Crystal record: Y4ZrScZn6 (C2/m)

This crystal was modelled from Y2ZrZn3 (P-3m1) by replacing 50% of the Zr by Hf in an ordered pattern, then replacing Hf by Sc.

How was it computed?
The geometry is from r2SCAN (500 eV cutoff) under symmetry constraints. Values from the hybrid HSE06, PBEsol and the machine-learned potential SevenNet-l3i5 follow a separate relaxation.

Computing times, on virtual CPUs of a shared AMD EPYC server
Method | k-points | One run
r2SCAN | 7×7×7 | 2 min on 2 CPUs
PBEsol | 7×7×7 | 2.5 min on 1 CPU
r2SCAN (second run) | 7×7×7 | 75 s on 2 CPUs
HSE06 | 7×7×7 | 64 s on 16 CPUs
SevenNet-l3i5 | n/a | 1.2 s on 1 CPU
One run is the wall time to compute the 12-atom cell from scratch, at fixed geometry with those k-points, plus any analysis of its bands, orbitals and charges, which differs between methods.

HSE06 tends to make a metal's bands too wide and its moments too large, so a GGA is often nearer to measurement. The density of states is a broadened average over interpolated bands, and can be 20% or more from the value at the Fermi level itself.

What does the calculation predict?
Formation energy (eV/atom): r2SCAN gives −0.354, HSE06 gives −0.343, PBEsol gives −0.318, SevenNet-l3i5 gives −0.335
Volume per atom (Å³): r2SCAN gives 21.18, HSE06 gives 21.55, PBEsol gives 20.46, SevenNet-l3i5 gives 21.56
Bulk modulus (GPa): SevenNet-l3i5 gives 66
Density of states within 0.4 eV of E_F (states/eV per atom): r2SCAN gives 0.80, HSE06 gives 0.65, PBEsol gives 0.91
Highest phonon at Γ (cm⁻¹): r2SCAN gives 191, PBEsol gives 191, SevenNet-l3i5 gives 164

It has no band gap in r2SCAN. It has none in HSE06 either.

What is known of its stability?
At 0 K, r2SCAN finds no imaginary vibration at the zone centre.

Where are the atoms?
data_Y4ZrScZn6
_symmetry_space_group_name_H-M 'C2/m'
_symmetry_Int_Tables_number 12
_cell_length_a 14.811
_cell_length_b 4.912
_cell_length_c 8.545
_cell_angle_alpha 90
_cell_angle_beta 125.15
_cell_angle_gamma 90
loop_
_atom_site_label
_atom_site_fract_x
_atom_site_fract_y
_atom_site_fract_z
Zn1 0.2563 0 0.253
Zn2 0.0827 0 0.7456
Zn3 0.5798 0 0.2502
Y1 0.6615 0 0.0006
Y2 0.162 0 0.4896
Sc1 0 0 0
Zr1 0 0.5 0.5